Relaxed structures: MoCr2Ge6

Films of MoCr2Ge6 with (001) faces were cut to different thicknesses. Each has the bulk's composition, and bare surfaces. Indices refer to the conventional cell of the ordered crystal (C222). On the hexagonal axes of the simpler crystal in which Cr and Mo aren't told apart, (001) is of the type {0001}. The in-plane lattice was held at the bulk's, and all atoms relaxed.

The (001) surface of MoCr2Ge6 (C222), 6.7 Å film, relaxed in PBE (GPAW) (doubtful):
9
Lattice="4.7484 -0.0005 0 -2.3605 4.1201 0 0 0 17.5173" pbc="T T F"
Ge 0.044 1.427 6.38
Ge 2.344 2.692 6.38
Cr 2.374 0 6.777
Ge 3.601 0.665 8.759
Mo 1.194 2.06 8.759
Ge -1.213 3.455 8.759
Cr -1.18 2.06 10.74
Ge 1.217 0.747 11.137
Ge 1.171 3.372 11.137

The (001) surface of MoCr2Ge6 (C222), 13.4 Å film, relaxed in PBE (GPAW) (doubtful):
18
Lattice="4.7484 -0.0005 0 -2.3605 4.1201 0 0 0 24.2006" pbc="T T F"
Ge 0.069 1.424 6.367
Ge 2.319 2.696 6.367
Cr 2.374 0 6.815
Ge 3.623 0.727 8.73
Ge -1.235 3.392 8.73
Mo 1.194 2.06 8.829
Ge 1.207 0.655 11.012
Cr -1.18 2.06 11.009
Ge 1.181 3.465 11.012
Cr 2.374 0 13.191
Ge -0.031 1.372 13.189
Ge 2.419 2.747 13.189
Mo 1.194 2.06 15.372
Ge 3.558 0.614 15.471
Ge -1.17 3.505 15.471
Cr -1.18 2.06 17.385
Ge 1.201 0.767 17.833
Ge 1.187 3.352 17.833

The (001) surface of MoCr2Ge6 (C222), 20.0 Å film, relaxed in PBE (GPAW) (doubtful):
27
Lattice="4.7484 -0.0005 0 -2.3605 4.1201 0 0 0 30.8839" pbc="T T F"
Ge 0.071 1.424 6.367
Ge 2.317 2.696 6.367
Cr 2.374 0 6.822
Ge 3.625 0.731 8.73
Ge -1.237 3.388 8.73
Mo 1.194 2.06 8.837
Ge 1.213 0.648 11.01
Cr -1.18 2.06 11.026
Ge 1.175 3.472 11.01
Cr 2.374 0 13.223
Ge -0.005 1.376 13.182
Ge 2.393 2.744 13.182
Ge 3.554 0.692 15.442
Mo 1.194 2.06 15.442
Ge -1.166 3.428 15.442
Ge 1.196 0.68 17.701
Cr -1.18 2.06 17.661
Ge 1.192 3.44 17.701
Cr 2.374 0 19.858
Ge -0.041 1.375 19.874
Ge 2.429 2.745 19.874
Mo 1.194 2.06 22.047
Ge 3.555 0.611 22.154
Ge -1.167 3.509 22.154
Cr -1.18 2.06 24.062
Ge 1.2 0.769 24.517
Ge 1.188 3.351 24.517
